Relaxed structures: SnSiGe2

The amount of P in SnSiGe2 was varied, by putting it in place of one Si atom in cells of 32 and 16 atoms. In each cell the atoms and the lattice relaxed.

P substituting for Si in SnSiGe2 (Pmm2), 12.5% P, relaxed in PBEsol (GPAW):
{"group": "Fmm2", "cell": {"a": 16.506, "b": 16.575, "c": 11.675}, "sites": [["Ge", "8c", 0, 0.1248, 0.1289], ["Ge", "8c", 0, 0.1266, 0.6282], ["Ge", "16e", 0.1237, 0.1258, 0.0085], ["Ge", "16e", 0.1254, 0.1242, 0.5094], ["Ge", "16e", 0.2495, 0.1251, 0.1271], ["P", "4a", 0, 0, 0.7398], ["Si", "4a", 0, 0, 0.2406], ["Si", "8b", 0.25, 0.25, 0.241], ["Si", "8c", 0, 0.2491, 0.2417], ["Si", "8d", 0.2495, 0, 0.7391], ["Sn", "8d", 0.1249, 0, 0.8729], ["Sn", "8d", 0.1255, 0, 0.3723], ["Sn", "16e", 0.1248, 0.2493, 0.3728]]}

P substituting for Si in SnSiGe2 (Pmm2), 25% P, relaxed in PBEsol (GPAW):
16
Lattice="-8.3559 0 0 4.1779 4.1077 5.8148 -4.1779 4.1077 -5.8148" pbc="T T T"
Si -8.356 4.108 -2.81
P -4.178 4.108 -2.765
Ge -6.311 4.108 -1.49
Ge -2.045 4.108 -1.49
Ge -6.261 2.041 -0.1
Ge -2.095 2.041 -0.1
Ge -6.261 6.174 -0.1
Ge -2.095 6.174 -0.1
Sn -4.178 2.056 1.472
Sn 0 2.064 1.472
Sn -4.178 6.159 1.472
Sn 0 6.151 1.472
Si -4.178 4.108 3.012
Si 0 4.108 3.054
Ge -2.102 4.108 4.314
Ge 2.102 4.108 4.314
